Relaxed structures: Mg3GeSi4N8

One point defect at a time was put into Mg3GeSi4N8: N vacancy (site 3 of 4); Si vacancy (site 2 of 3); Mg-on-Si antisite (site 2 of 3). The perfect cell has 32 atoms. Its lattice was held, and the atoms relaxed.

Mg3GeSi4N8 (C2), relaxed in r2SCAN (VASP):
{"group": "C2", "cell": {"a": 6.62, "b": 7.914, "c": 6.693, "beta": 90.21}, "sites": [["Ge", "2a", 0, 0.4855, 0], ["Mg", "2b", 0, 0.0088, 0.5], ["Mg", "4c", 0.2471, 0.7504, 0.7483], ["N", "4c", 0.0332, 0.8805, 0.2176], ["N", "4c", 0.034, 0.3624, 0.6996], ["N", "4c", 0.2092, 0.1365, 0.967], ["N", "4c", 0.2126, 0.6229, 0.4658], ["Si", "2a", 0, 0.0035, 0], ["Si", "2b", 0, 0.4965, 0.5], ["Si", "4c", 0.2462, 0.7502, 0.2539]]}

Mg3GeSi4N8 (C2), relaxed in PBEsol (VASP):
{"group": "C2", "cell": {"a": 6.643, "b": 7.882, "c": 6.718, "beta": 90.19}, "sites": [["Ge", "2a", 0, 0.4843, 0], ["Mg", "2b", 0, 0.0094, 0.5], ["Mg", "4c", 0.2464, 0.7501, 0.7482], ["N", "4c", 0.0329, 0.881, 0.218], ["N", "4c", 0.0333, 0.3623, 0.7005], ["N", "4c", 0.2104, 0.1363, 0.9676], ["N", "4c", 0.2129, 0.6232, 0.4661], ["Si", "2a", 0, 0.0036, 0], ["Si", "2b", 0, 0.4965, 0.5], ["Si", "4c", 0.2458, 0.7503, 0.2536]]}

A neutral N vacancy (site 3 of 4) in Mg3GeSi4N8 (C2), 32-atom cell, relaxed in r2SCAN (VASP):
31
Lattice="6.6204 0 0.0124 0 -7.914 0 3.2978 3.957 -6.6873" pbc="T T T"
N 7.906 -1.112 -6.585
N 4.656 2.843 -6.561
Ge 6.329 -3.826 -6.532
N 3.065 -3 -5.302
N 6.341 0.837 -5.327
Mg 4.955 -2.028 -5.016
Si 8.42 -1.783 -5.04
Mg 8.286 1.631 -5.035
Si 5.301 2.188 -5.017
N 7.222 -2.388 -3.968
N 2.137 -0.37 -4.044
N 4.164 1.783 -3.776
Mg 3.186 -4.169 -3.484
Si 6.666 -3.963 -3.482
Mg 6.632 -0.184 -3.468
N 7.973 -5.131 -3.187
Si 3.503 0.206 -3.238
N 4.729 -1.029 -3.096
Mg 1.556 -2.048 -1.886
N 6.191 -3.296 -1.844
Si 1.511 -6.049 -1.715
Mg 4.896 -6.035 -1.68
Si 4.849 -2.083 -1.698
N 2.96 0.837 -1.694
N 3.392 -3.071 -1.59
N 6.73 0.848 -1.516
N 1.683 -4.947 -0.331
N 5.181 -1.178 -0.227
Si 3.204 -4.02 -0.112
Ge 0.03 -3.803 -0.063
Si 6.531 -0.084 -0.033

A neutral N vacancy (site 3 of 4) in Mg3GeSi4N8 (C2), 32-atom cell, relaxed in PBEsol (VASP):
31
Lattice="6.6426 0 0.0109 0 -7.8822 0 3.3104 3.9411 -6.7125" pbc="T T T"
Ge 6.439 -3.833 -6.57
N 7.936 -1.103 -6.616
N 4.671 2.835 -6.583
N 3.071 -2.99 -5.322
N 6.357 0.83 -5.343
Si 8.441 -1.776 -5.068
Mg 4.979 -2.03 -5.03
Mg 8.302 1.628 -5.048
Si 5.318 2.193 -5.034
N 2.138 -0.364 -4.064
N 7.221 -2.374 -3.999
N 4.178 1.785 -3.785
Mg 3.194 -4.144 -3.494
Si 6.675 -3.956 -3.498
Mg 6.648 -0.181 -3.481
Si 3.517 0.205 -3.255
N 7.999 -5.115 -3.199
N 4.744 -1.033 -3.116
Mg 1.561 -2.023 -1.886
N 6.215 -3.289 -1.848
Si 1.523 -6.033 -1.718
Mg 4.932 -5.974 -1.705
Si 4.864 -2.084 -1.712
N 2.982 0.823 -1.697
N 3.394 -3.061 -1.597
N 6.752 0.837 -1.529
N 1.693 -4.944 -0.319
N 5.167 -1.161 -0.23
Si 3.212 -4.007 -0.111
Ge 0.042 -3.782 -0.043
Si 6.553 -0.083 -0.035

A neutral Si vacancy (site 2 of 3) in Mg3GeSi4N8 (C2), 32-atom cell, relaxed in r2SCAN (VASP):
31
Lattice="6.6204 0 0.0124 0 -7.914 0 3.2978 3.957 -6.6873" pbc="T T T"
N 8.344 3.25 -6.666
Si 9.855 -3.825 -6.61
N 4.859 3.091 -6.478
N 8.143 -0.972 -6.448
N 6.408 0.992 -5.293
N 3.155 -2.899 -5.138
N 3.459 1.031 -5.107
Si 5 1.96 -5.068
Mg 8.227 1.966 -5.084
Si 8.317 -1.964 -4.951
Mg 4.987 -1.938 -4.873
N 6.841 -2.991 -4.775
N 5.174 -5.025 -3.594
N 1.823 -0.926 -3.559
Si 3.334 -0.06 -3.359
Si 6.658 -4.095 -3.269
Mg 3.348 -3.934 -3.297
N 4.805 -0.721 -3.325
Mg 6.587 0.077 -3.306
N 8.088 -5.141 -3.173
N 6.604 -3.266 -1.751
Mg 4.945 -5.95 -1.7
Mg 1.662 -2.015 -1.704
N 3.067 0.947 -1.745
Si 1.602 -5.945 -1.637
N 3.29 -3.147 -1.51
N 6.795 -6.898 -1.397
N 1.754 -5.023 -0.11
Ge 6.609 -3.978 -0.075
Si 3.26 -3.902 -0.07
Ge 3.376 -0.032 -0.026

A neutral Si vacancy (site 2 of 3) in Mg3GeSi4N8 (C2), 32-atom cell, relaxed in PBEsol (VASP):
31
Lattice="6.6426 0 0.0109 0 -7.8822 0 3.3104 3.9411 -6.7125" pbc="T T T"
N 8.371 3.241 -6.702
Si 9.894 -3.809 -6.636
N 8.169 -0.971 -6.476
N 4.87 3.075 -6.503
N 6.437 0.989 -5.31
N 3.172 -2.886 -5.154
N 3.469 1.017 -5.126
Si 5.015 1.948 -5.085
Mg 8.259 1.967 -5.104
Si 8.341 -1.963 -4.973
Mg 5.013 -1.929 -4.892
N 6.864 -2.986 -4.786
N 5.187 -5.007 -3.604
N 1.826 -0.923 -3.573
Si 3.343 -0.054 -3.381
Si 6.679 -4.079 -3.282
Mg 3.363 -3.91 -3.306
N 4.829 -0.713 -3.33
Mg 6.617 0.089 -3.323
N 8.123 -5.118 -3.188
N 6.616 -3.259 -1.75
N 3.076 0.938 -1.757
Mg 4.96 -5.936 -1.708
Mg 1.656 -2.005 -1.711
Si 1.612 -5.914 -1.643
N 3.308 -3.113 -1.515
N 6.82 -6.866 -1.405
N 1.767 -5.002 -0.108
Ge 6.628 -3.972 -0.074
Si 3.275 -3.886 -0.071
Ge 3.383 -0.047 -0.044

A neutral Mg-on-Si antisite (site 2 of 3) in Mg3GeSi4N8 (C2), 32-atom cell, relaxed in r2SCAN (VASP):
32
Lattice="6.6204 0 0.0124 0 -7.914 0 3.2978 3.957 -6.6873" pbc="T T T"
Ge 6.675 -3.705 -6.66
Ge 3.322 -0.087 -6.686
Si 9.869 -3.891 -6.613
N 4.633 2.926 -6.524
N 8.132 -1.005 -6.405
N 6.384 0.984 -5.309
N 3.149 -2.932 -5.145
Si 4.975 1.988 -5.111
Mg 8.196 1.988 -5.067
N 3.466 0.961 -5.04
Mg 5.038 -2.051 -4.928
Si 8.343 -1.964 -4.848
N 6.922 -2.849 -4.427
N 5.183 -4.987 -3.628
N 1.893 -0.879 -3.527
Si 3.367 0.033 -3.437
Mg 6.615 0.069 -3.376
Mg 3.275 -4.068 -3.332
N 4.805 -0.815 -3.324
N 8.026 -5.1 -3.169
Si 6.654 -4.052 -3.237
N 3.146 1.122 -2.081
Si 1.637 -5.994 -1.71
Mg 4.986 -5.93 -1.716
N 6.524 -3.253 -1.655
Mg 1.661 -1.99 -1.691
Mg 4.909 -1.949 -1.679
N 3.336 -3.176 -1.516
N 6.82 -6.933 -1.413
N 1.76 -5.021 -0.157
Si 3.256 -3.953 -0.043
N 5.034 -0.754 -0.03

A neutral Mg-on-Si antisite (site 2 of 3) in Mg3GeSi4N8 (C2), 32-atom cell, relaxed in PBEsol (VASP):
32
Lattice="6.6426 0 0.0109 0 -7.8822 0 3.3104 3.9411 -6.7125" pbc="T T T"
Ge 6.698 -3.677 -6.674
Si 9.906 -3.873 -6.635
N 4.673 2.932 -6.543
N 8.16 -1.006 -6.435
N 6.41 0.973 -5.329
N 3.161 -2.918 -5.158
N 3.479 0.955 -5.068
Si 4.997 1.976 -5.128
Mg 8.227 1.976 -5.091
Mg 5.045 -2.032 -4.941
Si 8.367 -1.957 -4.874
N 6.93 -2.846 -4.471
N 5.198 -4.974 -3.636
N 1.891 -0.875 -3.54
Si 3.375 0.038 -3.455
Mg 6.639 0.08 -3.388
Mg 3.284 -4.061 -3.344
Si 6.671 -4.04 -3.251
N 4.825 -0.804 -3.333
N 8.051 -5.085 -3.188
N 3.157 1.122 -2.093
Si 1.643 -5.969 -1.715
Mg 5.001 -5.915 -1.719
N 6.55 -3.237 -1.665
Mg 1.674 -1.973 -1.694
Mg 4.926 -1.937 -1.682
N 3.349 -3.167 -1.527
N 6.841 -6.906 -1.418
N 1.768 -5.01 -0.155
Ge 0.027 -4.033 -0.004
Si 3.271 -3.945 -0.045
N 5.055 -0.75 -0.026
